Relaxed structures: Ba2LaTaO6

In Ba2LaTaO6, every La atom was replaced by Sc, Y or Bi. Each began in the structure of Ba2LaTaO6, and the atoms and the lattice relaxed within its symmetry.

Ba2LaTaO6 (C2/m), relaxed in LDA (VASP):
{"group": "C2/m", "cell": {"a": 10.357, "b": 5.99, "c": 6.099, "beta": 125.05}, "sites": [["Ba", "4i", 0.2475, 0, 0.739], ["La", "2a", 0, 0, 0], ["O", "4i", 0.2268, 0.5, 0.8064], ["O", "8j", 0.045, 0.2667, 0.3199], ["Ta", "2d", 0, 0.5, 0.5]]}

Ba2ScTaO6 (started in Fm-3m), relaxed in WC (SIESTA):
{"group": "R-3m", "cell": {"a": 5.803, "c": 14.213}, "sites": [["Ba", "6c", 0, 0, 0.25], ["O", "18h", 0.0089, 0.5044, 0.2478], ["Sc", "3a", 0, 0, 0], ["Ta", "3b", 0, 0, 0.5]]}

Ba2YTaO6 (C2/m), relaxed in PBEsol (our DFT code):
{"group": "C2/m", "cell": {"a": 10.27, "b": 5.932, "c": 5.961, "beta": 125.36}, "sites": [["Ba", "4i", 0.2496, 0, 0.7475], ["O", "4i", 0.2357, 0.5, 0.7829], ["O", "8j", 0.0246, 0.2631, 0.2896], ["Ta", "2d", 0, 0.5, 0.5], ["Y", "2a", 0, 0, 0]]}

Ba2YTaO6 (C2/m), relaxed in r2SCAN (our DFT code):
{"group": "C2/m", "cell": {"a": 10.343, "b": 5.972, "c": 5.989, "beta": 125.34}, "sites": [["Ba", "4i", 0.2498, 0, 0.7488], ["O", "4i", 0.2353, 0.5, 0.7703], ["O", "8j", 0.018, 0.2641, 0.2831], ["Ta", "2d", 0, 0.5, 0.5], ["Y", "2a", 0, 0, 0]]}

Ba2YTaO6 (C2/m), relaxed in LDA (VASP):
{"group": "C2/m", "cell": {"a": 10.191, "b": 5.884, "c": 5.923, "beta": 125.39}, "sites": [["Ba", "4i", 0.2496, 0, 0.7472], ["O", "4i", 0.2361, 0.5, 0.7867], ["O", "8j", 0.0266, 0.2624, 0.2912], ["Ta", "2d", 0, 0.5, 0.5], ["Y", "2a", 0, 0, 0]]}

Ba2YTaO6 (C2/m), relaxed in WC (SIESTA):
{"group": "C2/m", "cell": {"a": 10.3, "b": 5.945, "c": 5.972, "beta": 125.36}, "sites": [["Ba", "4i", 0.2497, 0, 0.7484], ["O", "4i", 0.2359, 0.5, 0.775], ["O", "8j", 0.0202, 0.2632, 0.2848], ["Ta", "2d", 0, 0.5, 0.5], ["Y", "2a", 0, 0, 0]]}

Ba2BiTaO6 (C2/m), relaxed in LDA (VASP):
{"group": "C2/m", "cell": {"a": 10.309, "b": 5.959, "c": 6.055, "beta": 125.2}, "sites": [["Ba", "4i", 0.2484, 0, 0.7414], ["Bi", "2a", 0, 0, 0], ["O", "4i", 0.2285, 0.5, 0.8042], ["O", "8j", 0.0423, 0.2663, 0.3155], ["Ta", "2d", 0, 0.5, 0.5]]}

Ba2BiTaO6 (C2/m), relaxed in WC (SIESTA):
{"group": "C2/m", "cell": {"a": 10.432, "b": 6.027, "c": 6.118, "beta": 125.17}, "sites": [["Ba", "4i", 0.2482, 0, 0.7417], ["Bi", "2a", 0, 0, 0], ["O", "4i", 0.2276, 0.5, 0.7996], ["O", "8j", 0.0402, 0.2675, 0.3142], ["Ta", "2d", 0, 0.5, 0.5]]}

Ba2YTaO6 (C2/m), held on the lattice of Ba2LaTaO6, relaxed in HSE06 (our DFT code):
{"group": "C2/m", "cell": {"a": 10.508, "b": 6.088, "c": 6.149, "beta": 125.08}, "sites": [["Ba", "4i", 0.2481, 0, 0.745], ["O", "4i", 0.2339, 0.5, 0.7537], ["O", "8j", 0.0117, 0.2653, 0.2791], ["Ta", "2d", 0, 0.5, 0.5], ["Y", "2a", 0, 0, 0]]}

Ba2YTaO6 (C2/m), held on the lattice of Ba2LaTaO6, relaxed in PBEsol (our DFT code):
{"group": "C2/m", "cell": {"a": 10.441, "b": 6.046, "c": 6.132, "beta": 125.05}, "sites": [["Ba", "4i", 0.2475, 0, 0.7443], ["O", "4i", 0.2344, 0.5, 0.7702], ["O", "8j", 0.02, 0.2638, 0.2873], ["Ta", "2d", 0, 0.5, 0.5], ["Y", "2a", 0, 0, 0]]}

Ba2YTaO6 (C2/m), held on the lattice of Ba2LaTaO6, relaxed in r2SCAN (our DFT code):
{"group": "C2/m", "cell": {"a": 10.533, "b": 6.094, "c": 6.169, "beta": 125.15}, "sites": [["Ba", "4i", 0.2483, 0, 0.7462], ["O", "4i", 0.2342, 0.5, 0.7489], ["O", "8j", 0.0088, 0.2651, 0.2761], ["Ta", "2d", 0, 0.5, 0.5], ["Y", "2a", 0, 0, 0]]}

Ba2YTaO6 (C2/m), held on the lattice of Ba2LaTaO6, relaxed in LDA (VASP):
{"group": "C2/m", "cell": {"a": 10.358, "b": 5.99, "c": 6.099, "beta": 125.06}, "sites": [["Ba", "4i", 0.2472, 0, 0.7439], ["O", "4i", 0.2347, 0.5, 0.7759], ["O", "8j", 0.0229, 0.2629, 0.29], ["Ta", "2d", 0, 0.5, 0.5], ["Y", "2a", 0, 0, 0]]}

Ba2YTaO6 (C2/m), held on the lattice of Ba2LaTaO6, relaxed in WC (SIESTA):
{"group": "C2/m", "cell": {"a": 10.478, "b": 6.058, "c": 6.15, "beta": 125.08}, "sites": [["Ba", "4i", 0.2477, 0, 0.7454], ["O", "4i", 0.2347, 0.5, 0.7602], ["O", "8j", 0.0145, 0.2638, 0.2815], ["Ta", "2d", 0, 0.5, 0.5], ["Y", "2a", 0, 0, 0]]}
